Relaxed structures: BaFBr

A uniaxial stress strained BaFBr along [110]. Positive strain is tensile. The atoms and the rest of the lattice relaxed, so that the only stress is the imposed one.

BaFBr (P4/nmm), -2.4% uniaxial strain along [110], relaxed in PBEsol (VASP):
{"group": "Cmme", "cell": {"a": 6.149, "b": 6.305, "c": 7.495}, "sites": [["Ba", "4g", 0, 0.25, 0.8071], ["Br", "4g", 0, 0.25, 0.3542], ["F", "4a", 0.25, 0, 0]]}

BaFBr (P4/nmm), -2.4% uniaxial strain along [110], relaxed in PBE (SIESTA):
{"group": "Cmme", "cell": {"a": 6.274, "b": 6.436, "c": 7.7}, "sites": [["Ba", "4g", 0, 0.25, 0.8084], ["Br", "4g", 0, 0.25, 0.3544], ["F", "4a", 0.25, 0, 0]]}

BaFBr (P4/nmm), -1.2% uniaxial strain along [110], relaxed in PBEsol (VASP):
{"group": "Cmme", "cell": {"a": 6.225, "b": 6.303, "c": 7.436}, "sites": [["Ba", "4g", 0, 0.25, 0.8074], ["Br", "4g", 0, 0.25, 0.3531], ["F", "4a", 0.25, 0, 0]]}

BaFBr (P4/nmm), -1.2% uniaxial strain along [110], relaxed in PBE (SIESTA):
{"group": "Cmme", "cell": {"a": 6.351, "b": 6.432, "c": 7.64}, "sites": [["Ba", "4g", 0, 0.25, 0.8086], ["Br", "4g", 0, 0.25, 0.3535], ["F", "4a", 0.25, 0, 0]]}

BaFBr (P4/nmm), +1.2% uniaxial strain along [110], relaxed in PBEsol (VASP):
{"group": "Cmme", "cell": {"a": 6.298, "b": 6.376, "c": 7.328}, "sites": [["Ba", "4g", 0, 0.25, 0.1915], ["Br", "4g", 0, 0.25, 0.6492], ["F", "4a", 0.25, 0, 0]]}

BaFBr (P4/nmm), +1.2% uniaxial strain along [110], relaxed in PBE (SIESTA):
{"group": "Cmme", "cell": {"a": 6.423, "b": 6.505, "c": 7.534}, "sites": [["Ba", "4g", 0, 0.25, 0.1904], ["Br", "4g", 0, 0.25, 0.6483], ["F", "4a", 0.25, 0, 0]]}

BaFBr (P4/nmm), +2.4% uniaxial strain along [110], relaxed in PBEsol (VASP):
{"group": "Cmme", "cell": {"a": 6.296, "b": 6.452, "c": 7.277}, "sites": [["Ba", "4g", 0, 0.25, 0.1907], ["Br", "4g", 0, 0.25, 0.6502], ["F", "4a", 0.25, 0, 0]]}

BaFBr (P4/nmm), +2.4% uniaxial strain along [110], relaxed in PBE (SIESTA):
{"group": "Cmme", "cell": {"a": 6.421, "b": 6.582, "c": 7.48}, "sites": [["Ba", "4g", 0, 0.25, 0.1898], ["Br", "4g", 0, 0.25, 0.6493], ["F", "4a", 0.25, 0, 0]]}

BaFBr (P4/nmm), +2.4% uniaxial strain along [110], other dimensions held, relaxed in PBEsol (VASP):
{"group": "Cmme", "cell": {"a": 6.3, "b": 6.452, "c": 7.381}, "sites": [["Ba", "4g", 0, 0.25, 0.1902], ["Br", "4g", 0, 0.25, 0.6497], ["F", "4a", 0.25, 0, 0]]}

BaFBr (P4/nmm), +2.4% uniaxial strain along [110], other dimensions held, relaxed in PBE (SIESTA):
{"group": "Cmme", "cell": {"a": 6.428, "b": 6.582, "c": 7.586}, "sites": [["Ba", "4g", 0, 0.25, 0.189], ["Br", "4g", 0, 0.25, 0.6494], ["F", "4a", 0.25, 0, 0]]}
